Relaxed structures: KRbAl2Ge2O8

The amount of H in KRbAl2Ge2O8 was varied, by putting it in place of one O atom (site 3 of 4) in cells of 42 and 14 atoms. In each cell the atoms and the lattice relaxed.

KRbAl2Ge2O8 (P3), relaxed in r2SCAN (VASP):
{"group": "P3", "cell": {"a": 5.299, "c": 9.108}, "sites": [["Al", "1b", "1/3", "2/3", 0.05], ["Al", "1c", "2/3", "1/3", 0.551], ["Ge", "1b", "1/3", "2/3", 0.4343], ["Ge", "1c", "2/3", "1/3", 0.9332], ["K", "1a", 0, 0, 0.7396], ["O", "1b", "1/3", "2/3", 0.2413], ["O", "1c", "2/3", "1/3", 0.7411], ["O", "3d", 0.0018, 0.6288, 0.9904], ["O", "3d", 0.3724, 0.0007, 0.4931], ["Rb", "1a", 0, 0, 0.2403]]}

H substituting for O (site 3 of 4) in KRbAl2Ge2O8 (P3), 4.17% H, spin-polarized, relaxed in PBE (Quantum ESPRESSO):
{"group": "R3", "cell": {"a": 9.314, "c": 27.634}, "sites": [["Al", "3a", 0, 0, 0.178], ["Al", "3a", 0, 0, 0.514], ["Al", "3a", 0, 0, 0.8536], ["Al", "9b", 0.0016, 0.6743, 0.6841], ["Ge", "3a", 0, 0, 0.3131], ["Ge", "3a", 0, 0, 0.6411], ["Ge", "3a", 0, 0, 0.9805], ["Ge", "9b", 0.0072, 0.6678, 0.4775], ["H", "3a", 0, 0, 0.2388], ["K", "9b", 0.0058, 0.3339, 0.5813], ["O", "3a", 0, 0, 0.5776], ["O", "3a", 0, 0, 0.9171], ["O", "9b", 0.0058, 0.6919, 0.7477], ["O", "9b", 0.0756, 0.8704, 0.9997], ["O", "9b", 0.0834, 0.8762, 0.6595], ["O", "9b", 0.0844, 0.8743, 0.3346], ["O", "9b", 0.203, 0.7425, 0.1606], ["O", "9b", 0.2052, 0.7486, 0.8297], ["O", "9b", 0.2073, 0.7488, 0.5016], ["Rb", "9b", 0.0058, 0.3359, 0.0795]]}

H substituting for O (site 3 of 4) in KRbAl2Ge2O8 (P3), 4.17% H, spin-polarized, relaxed in r2SCAN (VASP):
{"group": "R3", "cell": {"a": 9.202, "c": 27.57}, "sites": [["Al", "3a", 0, 0, 0.1779], ["Al", "3a", 0, 0, 0.5151], ["Al", "3a", 0, 0, 0.8531], ["Al", "9b", 0.0009, 0.6722, 0.6841], ["Ge", "3a", 0, 0, 0.3127], ["Ge", "3a", 0, 0, 0.6419], ["Ge", "3a", 0, 0, 0.9798], ["Ge", "9b", 0.0062, 0.668, 0.4775], ["H", "3a", 0, 0, 0.2377], ["K", "9b", 0.0039, 0.3336, 0.5812], ["O", "3a", 0, 0, 0.5781], ["O", "3a", 0, 0, 0.9161], ["O", "9b", 0.0054, 0.6859, 0.7474], ["O", "9b", 0.0806, 0.8717, 0.9989], ["O", "9b", 0.0863, 0.876, 0.6605], ["O", "9b", 0.0876, 0.876, 0.3348], ["O", "9b", 0.2064, 0.7472, 0.1619], ["O", "9b", 0.2087, 0.7531, 0.8296], ["O", "9b", 0.2088, 0.1224, 0.834], ["Rb", "9b", 0.0052, 0.3355, 0.0796]]}

H substituting for O (site 3 of 4) in KRbAl2Ge2O8 (P3), 12.5% H, spin-polarized, relaxed in PBE (Quantum ESPRESSO):
14
Lattice="5.3969 0 0 -2.6984 4.6738 0 0 0 9.5778" pbc="T T T"
O 1.001 1.751 0.037
O -1.683 2.932 0.037
O 0.682 4.665 0.037
Al 0 3.116 0.57
Rb 0 0 2.293
O 0 3.116 2.335
Ge 0 3.116 4.084
O -1.013 1.788 4.634
O 1.656 2.903 4.634
O -0.643 4.657 4.634
Al 2.698 1.558 5.09
H 2.698 1.558 6.768
K 0 0 7.351
Ge 2.698 1.558 9.036

H substituting for O (site 3 of 4) in KRbAl2Ge2O8 (P3), 12.5% H, spin-polarized, relaxed in r2SCAN (VASP):
14
Lattice="5.3253 0 0 -2.6627 4.6118 0 0 0 9.5593" pbc="T T T"
O 0.974 1.712 0.05
O -1.667 2.912 0.05
O 0.693 4.6 0.05
Al 0 3.075 0.576
Rb 0 0 2.282
O 0 3.075 2.324
Ge 0 3.075 4.076
O -0.99 1.726 4.629
O 1.663 2.892 4.629
O -0.673 4.606 4.629
Al 2.663 1.537 5.085
H 2.663 1.537 6.74
K 0 0 7.306
Ge 2.663 1.537 9.014
